Pd2CuBi (P-6m2)

This crystal was built from Au2CuSn (P-6m2; itself made from AuSn by substitution) by replacing Au by Pd, then replacing Sn by Bi.

We optimised the atoms and lattice with plane-wave PBEsol in GPAW, keeping the symmetry. For comparison we relaxed it with the machine-learned potential PET-MAD-S 1.6 and LAK (VASP).

Computing times, on virtual CPUs of a shared server
Method | k-points | One run
PBEsol (GPAW) | 12×12×7 | 2.3 min on 2 CPUs
LAK (VASP) | 12×12×7 | not given
PET-MAD-S 1.6 | n/a | under 1 s on 1 CPU
One run is the wall time to compute the 4-atom cell from scratch, at fixed geometry with those k-points, plus any analysis of its bands, orbitals and charges, which differs between methods.

A machine-learned potential finds that this structure, once disturbed, distorts and gains at least 128 meV per atom. The density of states is a broadened average over interpolated bands, and can be 20% or more from the value at the Fermi level itself. The Fermi velocity is from interpolated bands, which at times puts it 10 to 20% too low.

data_Pd2CuBi
_symmetry_space_group_name_H-M 'P-6m2'
_symmetry_Int_Tables_number 187
_cell_length_a 3.998
_cell_length_b 3.998
_cell_length_c 5.443
_cell_angle_alpha 90
_cell_angle_beta 90
_cell_angle_gamma 120
loop_
_atom_site_label
_atom_site_fract_x
_atom_site_fract_y
_atom_site_fract_z
Cu1 0.3333 0.6667 0
Bi1 0.6667 0.3333 0.5
Pd1 0 0 0.2376

At 0 K, PET-MAD-S 1.6 finds it unstable, with imaginary vibration in a supercell of 32 atoms (down to 47i cm⁻¹). In PBEsol it is unstable against its elements.

Property | PBEsol | PET-MAD-S 1.6 | LAK
Formation energy (eV/atom) | 0.026 | 0.004 | n/a
Volume per atom (Å³) | 18.83 | 19.07 | 21.18
Bulk modulus (GPa) | n/a | 108 | n/a
Density of states at E_F (states/eV per atom) | 0.44 | n/a | 0.44
Mean Fermi velocity (10⁵ m/s) | 6.6 | n/a | 6.4

It has no band gap in PBEsol.